Relaxed structures: Ga2AsBi

Films of Ga2AsBi with (11-20) faces were cut to different thicknesses. Each has the bulk's composition, and bare surfaces. Indices refer to the conventional cell of the ordered crystal (P3m1). The in-plane lattice was held at the bulk's, and all atoms relaxed.

The (11-20) surface of Ga2AsBi (P3m1), 6.5 Å film, relaxed in PBE (GPAW):
12
Lattice="7.1106 0 0 0 7.4509 0 0 0 17.3017" pbc="T T F"
Bi 0.919 5.992 6.112
As 4.491 1.314 6.435
Ga 6.876 0.879 6.912
Ga 3.46 6.58 7.016
Ga 3.875 2.364 8.651
Bi 1.03 2.609 8.651
As 4.551 4.955 8.651
Ga 7.095 5.247 8.651
Ga 3.46 6.58 10.286
Ga 6.876 0.879 10.389
As 4.491 1.314 10.867
Bi 0.919 5.992 11.189
